BaSr5Se3Te3 (Cm)

This crystal was built from Ba2SeTe (R-3m) by replacing 83.3% of the Ba by Sr in an ordered pattern.

Structure relaxed by r2SCAN in a DFT program. Also run on that structure: the hybrid HSE06. Relaxed separately: PBEsol.

Computing times, on virtual CPUs of a shared AMD EPYC server
Method | k-points | One run
r2SCAN | 4×4×3 | 2.8 min on 1 CPU
PBEsol | 4×4×3 | 1.7 min on 1 CPU
r2SCAN+rVV10 | 4×4×3 | 58 s on 2 CPUs
HSE06 | 2×2×2 | 70 s on 1 CPU
DSH | 2×2×2 | 1.8 min on 1 CPU
One run is the wall time to compute the 12-atom cell from scratch, at fixed geometry with those k-points, plus any analysis of its bands, orbitals and charges, which differs between methods. One run of DSH leaves out the run for its permittivity.

Spin-orbit coupling is left out of the properties listed below, though the crystal holds Te.

The crystal is monoclinic (Cm). Its primitive cell in fractional coordinates:
a, b, c = 8.017, 8.018, 8.042 Å; α, β, γ = 109.43°, 99.57°, 60°
Se 0.0084 0.4901 0.4961
Se 0.3249 0.8319 0.4961
Se 0.6667 0.1737 0.4961
Te 0.0071 0.0016 0.0042
Te 0.3262 0.342 0.0042
Te 0.6667 0.6612 0.0053
Sr 0.9982 0.7567 0.2648
Sr 0.3351 0.0883 0.2648
Sr 0.6667 0.4201 0.2647
Sr 0.3326 0.5787 0.7345
Sr 0.0007 0.2446 0.7345
Ba 0.6667 0.9111 0.7346

Property | r2SCAN | HSE06 | PBEsol
Band gap (eV) | 2.17 | 2.52 | 1.58
Formation energy (eV/atom) | −2.196 | n/a | −1.895
Volume per atom (Å³) | 35.18 | n/a | 33.71
Mean static permittivity | 11.0 | n/a | 12.1
Bulk modulus (GPa) | n/a | n/a | 39
Harmonic-mean hole mass (m_e) | 0.46 | n/a | 0.39

In r2SCAN the gap is indirect; the valence edge is mainly Te p; the conduction edge is mainly Sr d.

At 0 K, r2SCAN finds no imaginary vibration at the zone centre. Its r2SCAN energy of mixing from Ba2SeTe and Sr2SeTe in the R-3m structure is +8 meV/atom.